Relaxed structures: Pd3Au4

One point defect at a time was put into Pd3Au4: Pd vacancy (next to 9 Au and 3 Pd); Pd-on-Au antisite (next to 4 Au and 8 Pd). The perfect cell has 35 atoms. Its lattice was held, and the atoms relaxed.

Pd3Au4 (Immm), relaxed in r2SCAN:
{"group": "Immm", "cell": {"a": 2.901, "b": 3.925, "c": 20.115}, "sites": [["Au", "4i", 0, 0, 0.287], ["Au", "4i", 0, 0, 0.429], ["Pd", "2a", 0, 0, 0], ["Pd", "4i", 0, 0, 0.1425]]}

A neutral Pd vacancy (next to 9 Au and 3 Pd) in Pd3Au4 (Immm), 35-atom cell, relaxed in r2SCAN:
34
Lattice="5.8017 -3.9253 0 2.9009 7.8506 0 -4.3513 -1.9627 10.0573" pbc="T T T"
Pd 0.003 -0.004 0.016
Pd 2.898 0.004 0.016
Pd 5.812 0.004 0.018
Pd 2.901 3.925 0
Pd 5.792 3.921 0.018
Au 4.351 -1.963 1.438
Au 7.275 1.927 1.449
Au 4.329 1.998 1.449
Au 1.475 2.004 1.452
Au 4.327 5.846 1.452
Pd 0.014 -0.009 2.869
Pd 2.887 0.009 2.869
Pd 5.794 0.014 2.867
Pd 5.81 3.912 2.867
Au 1.43 -2.003 4.256
Au 4.351 -1.963 4.282
Au 1.471 2.003 4.256
Au 4.327 1.999 4.256
Au 1.475 5.852 4.256
Au 2.896 -3.931 5.761
Au 0.004 -0.008 5.764
Au 2.897 0.008 5.764
Au 0.005 3.931 5.761
Au 2.901 3.925 5.754
Pd -1.45 -1.965 7.185
Pd 1.452 -1.966 7.186
Pd -1.45 1.963 7.182
Pd 1.449 1.966 7.186
Pd 4.351 1.965 7.185
Au 0 -3.925 8.641
Au -2.902 -0.002 8.637
Au 0.001 -0.006 8.635
Au 2.9 0.006 8.635
Au 0.001 3.928 8.637

A neutral Pd vacancy (next to 9 Au and 3 Pd) in Pd3Au4 (Immm), 35-atom cell, relaxed in PBEsol:
34
Lattice="5.6901 -3.9363 0 2.845 7.8726 0 -4.2676 -1.9681 9.9355" pbc="T T T"
Pd 0.004 -0.004 0.014
Pd 2.841 0.004 0.014
Pd 5.697 0.003 0.015
Pd 2.845 3.936 0.002
Pd 5.683 3.933 0.015
Au 4.268 -1.968 1.419
Au 7.13 1.934 1.43
Au 1.444 2.009 1.433
Au 4.25 2.003 1.43
Au 4.246 5.864 1.433
Pd 0.011 -0.011 2.827
Pd 2.834 0.011 2.827
Pd 5.686 0.011 2.827
Pd 5.694 3.925 2.827
Au 1.406 -2.004 4.209
Au 4.268 -1.968 4.232
Au 1.439 2.004 4.209
Au 4.249 2 4.209
Au 1.441 5.872 4.209
Au 2.841 -3.941 5.691
Au 0.003 -0.008 5.693
Au 2.842 0.008 5.693
Au 0.004 3.941 5.691
Au 2.845 3.936 5.679
Pd -1.422 -1.971 7.104
Pd 1.424 -1.971 7.103
Pd -1.423 1.968 7.101
Pd 1.421 1.971 7.103
Pd 4.267 1.971 7.104
Au 0 -3.936 8.534
Au -2.846 -0.002 8.532
Au 0 -0.005 8.53
Au 2.845 0.005 8.53
Au 0.001 3.938 8.532

A neutral Pd-on-Au antisite (next to 4 Au and 8 Pd) in Pd3Au4 (Immm), 35-atom cell, relaxed in r2SCAN:
35
Lattice="5.8017 -3.9253 0 2.9009 7.8506 0 -4.3513 -1.9627 10.0573" pbc="T T T"
Au 4.351 -1.963 1.4
Au 1.448 1.964 1.423
Au 4.351 1.965 1.426
Au 7.253 1.961 1.426
Au 4.353 5.887 1.423
Pd 0 0.002 2.86
Pd 2.901 -0.002 2.86
Pd 5.799 0 2.861
Pd 2.901 3.925 2.868
Pd 5.804 3.926 2.861
Au 1.447 -1.965 4.286
Au 4.351 -1.963 4.276
Au 1.454 1.965 4.286
Au 4.351 1.966 4.288
Au 1.451 5.884 4.288
Au 2.899 -3.924 5.777
Au 0 0.001 5.774
Au 2.901 -0.001 5.774
Au 0.002 3.924 5.777
Au 2.901 3.925 5.809
Pd -1.447 -1.96 7.203
Pd 1.44 -1.963 7.202
Pd -1.45 1.963 7.194
Pd 1.461 1.963 7.202
Pd 4.348 1.96 7.203
Pd 0 -3.925 8.63
Au -2.934 0.001 8.63
Au -0.006 0.006 8.631
Au 2.906 -0.006 8.631
Au 0.033 3.924 8.63
Pd -1.446 -1.962 10.047
Pd 1.438 -1.965 10.048
Pd 1.463 1.965 10.048
Pd 4.347 1.962 10.047
Pd -1.45 1.963 10.054

A neutral Pd-on-Au antisite (next to 4 Au and 8 Pd) in Pd3Au4 (Immm), 35-atom cell, relaxed in PBEsol:
35
Lattice="5.6901 -3.9363 0 2.845 7.8726 0 -4.2676 -1.9681 9.9355" pbc="T T T"
Au 4.268 -1.968 1.386
Au 1.422 1.968 1.407
Au 4.268 1.97 1.409
Au 7.112 1.967 1.409
Au 4.268 5.904 1.407
Pd 0 0.002 2.821
Pd 2.845 -0.002 2.821
Pd 5.688 -0.001 2.822
Pd 2.845 3.936 2.828
Pd 5.692 3.937 2.822
Au 1.42 -1.971 4.236
Au 4.268 -1.968 4.227
Au 1.425 1.971 4.236
Au 4.267 1.971 4.238
Au 1.423 5.901 4.238
Au 2.845 -3.936 5.705
Au 0.001 0.001 5.703
Au 2.845 -0.001 5.703
Au 0 3.936 5.705
Au 2.845 3.936 5.732
Pd -1.418 -1.969 7.121
Pd 1.413 -1.972 7.12
Pd -1.423 1.968 7.111
Pd 1.432 1.972 7.12
Pd 4.263 1.969 7.121
Pd 0 -3.936 8.525
Au -2.871 0 8.525
Au -0.004 0.006 8.526
Au 2.849 -0.006 8.526
Au 0.026 3.936 8.525
Pd -1.417 -1.97 9.925
Pd 1.411 -1.974 9.926
Pd -1.423 1.968 9.933
Pd 1.434 1.974 9.926
Pd 4.262 1.97 9.925
